Triclinic Fe6NiO8 from first principles

The starting structure is that of Ni6MnO8 (Fm-3m), with Ni replaced by Fe, and Mn replaced by Ni.

Method
VASP relaxed the atoms and the lattice in PBE+U, with PBE PAW potentials (O, Fe_pv, Ni_pv), a 520 eV cutoff, Gaussian smearing of 0.05 eV, U = 5.3 eV on Fe d, U = 6.2 eV on Ni d and 5×5×5 k-points along the computed cell's own vectors. r2SCAN was run once at that geometry, with no U, from the same starting spins. The spins are collinear and spin–orbit coupling is left out, so no moment has an orbital part. An atom's moment is the part within a sphere round it, so the atoms' moments needn't add up to the cell's. In a test, such moments on V to Ni lay typically 0.2 to 0.4 μB from measured ordered moments. In a test, a search of spin orders like the one below ended with antiparallel spins for three in four known antiferromagnets, and with parallel ones for seven in eight ferromagnets.

Computing times, on virtual CPUs of a shared Intel Xeon server
Method | k-points | Work | Runs | Total CPU time
PBE+U (VASP) | 5×5×5 | 1 cell of 15 atoms, relaxed | 31 | 19 h
r2SCAN (VASP) | 5×5×5 | 1 cell of 15 atoms, fixed geometry | 1 | 2.9 h
A total includes any relaxation, mostly from another method's geometry, and further runs for band edges, spin states, other properties or references, whose cells and meshes can differ.

The PBE+U formation energy is against the pure elements, each relaxed by the same method but with no U on Fe or Ni. It includes the fitted corrections of Wang et al. (2021) that the Materials Project uses: −0.687 eV for each O, −2.256 eV for each Fe and −2.541 eV for each Ni. In a test on known compounds, such values lay typically 0.05 eV per atom from measured enthalpies, and over 0.18 in one case of ten. It doesn't show whether the crystal is stable against other compounds.

Structure
The crystal is triclinic, P-1 (No. 2), with a = 6.028 Å, b = 6.046 Å, c = 6.047 Å, α = 91.4°, β = 119.6°, γ = 118.5°. These and the sites are of the conventional cell, and the computed one has 15 atoms.

Element | Site | Position | Spin moment in PBE+U (μB) | Spin moment in r2SCAN (μB)
O | 2i | 0.4832, 0.2299, 0.2516 | −0.04 | 0.02
O | 2i | 0.4754, 0.2206, 0.7428 | −0.11 | −0.01
O | 2i | 0.0219, 0.7535, 0.2693 | −0.01 | 0.07
O | 2i | 0.9792, 0.2313, 0.2485 | −0.11 | −0.05
Fe | 1c | 0, 1/2, 0 | 3.68 | 3.69
Fe | 1g | 0, 1/2, 1/2 | 3.69 | 3.67
Fe | 1a | 0, 0, 0 | −3.71 | −3.72
Fe | 1h | 1/2, 1/2, 1/2 | 3.67 | 3.67
Fe | 1d | 1/2, 0, 0 | −4.26 | −3.86
Fe | 1b | 0, 0, 1/2 | −4.24 | −3.88
Ni | 1f | 1/2, 0, 1/2 | 1.74 | 1.61

Results
Property | Method and value
Net spin moment of the 15-atom cell | PBE+U gives 0.00 μB, r2SCAN gives 1.23 μB
Formation energy | PBE+U gives −1.468 eV/atom
Volume | PBE+U gives 10.56 Å³ per atom

In PBE+U the state given has antiparallel spins that cancel, and a gap at the computed k-points. Its spins started with sizes of 5 μB on Fe and 3 μB on Ni. The crystal was first relaxed from a start with parallel spins, and two other patterns of signs were then tried at that geometry. The lower lay 70 meV per atom of Fe or Ni below the first state, so it was relaxed in its turn and was taken further. The first had parallel spins, with a net moment of 28.00 μB for this cell. An order that wasn't tried may lie lower. The same was done from low starting moments on Ni, which ended 82 meV per atom higher, with no moment on Ni. While the symmetry was kept, the lowest of these states had partly filled d levels and no gap. So it was relaxed again with no symmetry, which lets the d orbitals fill otherwise. That lowered it by 36 meV per atom, and gave the structure and values here. The orders weren't compared again. Any distortions of under 0.02 Å were then averaged out. The crystal started in the space group Fm-3m and ended in P-1. That change may belong to this one state at 0 K, and need not be seen in a sample. r2SCAN reached another spin state than PBE+U did.